Relaxed structures: HfV3Ga2N2

In HfV3Ga2N2, every V atom was replaced by Ti, Nb or Ta. Each began in the structure of HfV3Ga2N2, and the atoms and the lattice relaxed within its symmetry.

HfTi3Ga2N2 (P3m1), relaxed in PBEsol:
{"group": "P3m1", "cell": {"a": 3.037, "c": 13.335}, "sites": [["Ga", "1a", 0, 0, 0.6587], ["Ga", "1b", "1/3", "2/3", 0.172], ["Hf", "1a", 0, 0, 0.0013], ["N", "1c", "2/3", "1/3", 0.415], ["N", "1c", "2/3", "1/3", 0.9013], ["Ti", "1a", 0, 0, 0.3316], ["Ti", "1b", "1/3", "2/3", 0.4987], ["Ti", "1b", "1/3", "2/3", 0.8186]]}

HfNb3Ga2N2 (P3m1), relaxed in PBEsol:
{"group": "P3m1", "cell": {"a": 3.13, "c": 13.395}, "sites": [["Ga", "1a", 0, 0, 0.6598], ["Ga", "1b", "1/3", "2/3", 0.167], ["Hf", "1a", 0, 0, 0.0017], ["N", "1c", "2/3", "1/3", 0.4133], ["N", "1c", "2/3", "1/3", 0.9097], ["Nb", "1a", 0, 0, 0.3269], ["Nb", "1b", "1/3", "2/3", 0.5001], ["Nb", "1b", "1/3", "2/3", 0.8188]]}

HfTa3Ga2N2 (P3m1), relaxed in PBEsol:
{"group": "P3m1", "cell": {"a": 3.057, "c": 13.776}, "sites": [["Ga", "1a", 0, 0, 0.6611], ["Ga", "1b", "1/3", "2/3", 0.1657], ["Hf", "1a", 0, 0, 0.0032], ["N", "1c", "2/3", "1/3", 0.4138], ["N", "1c", "2/3", "1/3", 0.9082], ["Ta", "1a", 0, 0, 0.3221], ["Ta", "1b", "1/3", "2/3", 0.5053], ["Ta", "1b", "1/3", "2/3", 0.818]]}

HfTi3Ga2N2 (P3m1), held on the lattice of HfV3Ga2N2, relaxed in r2SCAN:
{"group": "P3m1", "cell": {"a": 2.991, "c": 12.936}, "sites": [["Ga", "1a", 0, 0, 0.6587], ["Ga", "1b", "1/3", "2/3", 0.1722], ["Hf", "1a", 0, 0, 0.0035], ["N", "1c", "2/3", "1/3", 0.4153], ["N", "1c", "2/3", "1/3", 0.9006], ["Ti", "1a", 0, 0, 0.3294], ["Ti", "1b", "1/3", "2/3", 0.5015], ["Ti", "1b", "1/3", "2/3", 0.8161]]}

HfTi3Ga2N2 (P3m1), held on the lattice of HfV3Ga2N2, relaxed in PBEsol:
{"group": "P3m1", "cell": {"a": 2.975, "c": 12.871}, "sites": [["Ga", "1a", 0, 0, 0.6586], ["Ga", "1b", "1/3", "2/3", 0.1724], ["Hf", "1a", 0, 0, 0.0031], ["N", "1c", "2/3", "1/3", 0.4154], ["N", "1c", "2/3", "1/3", 0.9006], ["Ti", "1a", 0, 0, 0.33], ["Ti", "1b", "1/3", "2/3", 0.5011], ["Ti", "1b", "1/3", "2/3", 0.8162]]}
